Relaxed structures: Au2ZnSiTe4

In Au2ZnSiTe4, every Te atom was replaced by S or Se. Each began in the structure of Au2ZnSiTe4, and the atoms and the lattice relaxed within its symmetry.

Au2ZnSiTe4 (I-4), relaxed in HSE06 (our DFT code):
{"group": "I-4", "cell": {"a": 6.219, "c": 12.116}, "sites": [["Au", "2a", 0, 0, 0], ["Au", "2d", 0, 0.5, 0.75], ["Si", "2c", 0, 0.5, 0.25], ["Te", "8g", 0.2315, 0.2599, 0.3721], ["Zn", "2b", 0, 0, 0.5]]}

Au2ZnSiTe4 (I-4), relaxed in PBEsol+D3(BJ) (GPAW):
{"group": "I-4", "cell": {"a": 6.089, "c": 11.899}, "sites": [["Au", "2a", 0, 0, 0], ["Au", "2d", 0, 0.5, 0.75], ["Si", "2c", 0, 0.5, 0.25], ["Te", "8g", 0.2341, 0.2552, 0.3739], ["Zn", "2b", 0, 0, 0.5]]}

Au2ZnSiTe4 (I-4), relaxed in LC-ωPBE (our DFT code):
{"group": "I-4", "cell": {"a": 6.117, "c": 11.932}, "sites": [["Au", "2a", 0, 0, 0], ["Au", "2d", 0, 0.5, 0.75], ["Si", "2c", 0, 0.5, 0.25], ["Te", "8g", 0.2289, 0.2588, 0.3724], ["Zn", "2b", 0, 0, 0.5]]}

Au2ZnSiS4 (I-4), unstable to distortion according to a learned potential, relaxed in HSE06 (our DFT code):
{"group": "I-4", "cell": {"a": 5.6, "c": 10.499}, "sites": [["Au", "2a", 0, 0, 0], ["Au", "2d", 0, 0.5, 0.75], ["S", "8g", 0.2087, 0.2677, 0.3679], ["Si", "2c", 0, 0.5, 0.25], ["Zn", "2b", 0, 0, 0.5]]}

Au2ZnSiS4 (I-4), unstable to distortion according to a learned potential, relaxed in r2SCAN (our DFT code):
{"group": "I-4", "cell": {"a": 5.597, "c": 10.413}, "sites": [["Au", "2a", 0, 0, 0], ["Au", "2d", 0, 0.5, 0.75], ["S", "8g", 0.2087, 0.2662, 0.3685], ["Si", "2c", 0, 0.5, 0.25], ["Zn", "2b", 0, 0, 0.5]]}

Au2ZnSiS4 (I-4), unstable to distortion according to a learned potential, relaxed in PBEsol+D3(BJ) (GPAW):
{"group": "I-4", "cell": {"a": 5.498, "c": 10.324}, "sites": [["Au", "2a", 0, 0, 0], ["Au", "2d", 0, 0.5, 0.75], ["S", "8g", 0.2127, 0.2633, 0.3696], ["Si", "2c", 0, 0.5, 0.25], ["Zn", "2b", 0, 0, 0.5]]}

Au2ZnSiS4 (I-4), unstable to distortion according to a learned potential, relaxed in LC-ωPBE (our DFT code):
{"group": "I-4", "cell": {"a": 5.541, "c": 10.383}, "sites": [["Au", "2a", 0, 0, 0], ["Au", "2d", 0, 0.5, 0.75], ["S", "8g", 0.2067, 0.2664, 0.3685], ["Si", "2c", 0, 0.5, 0.25], ["Zn", "2b", 0, 0, 0.5]]}

Au2ZnSiSe4 (I-4), unstable to distortion according to a learned potential, relaxed in HSE06 (our DFT code):
{"group": "I-4", "cell": {"a": 5.87, "c": 11.103}, "sites": [["Au", "2a", 0, 0, 0], ["Au", "2d", 0, 0.5, 0.75], ["Se", "8g", 0.2168, 0.2646, 0.3696], ["Si", "2c", 0, 0.5, 0.25], ["Zn", "2b", 0, 0, 0.5]]}

Au2ZnSiSe4 (I-4), unstable to distortion according to a learned potential, relaxed in PBEsol+D3(BJ) (GPAW):
{"group": "I-4", "cell": {"a": 5.769, "c": 10.917}, "sites": [["Au", "2a", 0, 0, 0], ["Au", "2d", 0, 0.5, 0.75], ["Se", "8g", 0.2205, 0.2601, 0.3714], ["Si", "2c", 0, 0.5, 0.25], ["Zn", "2b", 0, 0, 0.5]]}

Au2ZnSiSe4 (I-4), unstable to distortion according to a learned potential, relaxed in LC-ωPBE (our DFT code):
{"group": "I-4", "cell": {"a": 5.79, "c": 10.947}, "sites": [["Au", "2a", 0, 0, 0], ["Au", "2d", 0, 0.5, 0.75], ["Se", "8g", 0.2142, 0.2635, 0.3701], ["Si", "2c", 0, 0.5, 0.25], ["Zn", "2b", 0, 0, 0.5]]}
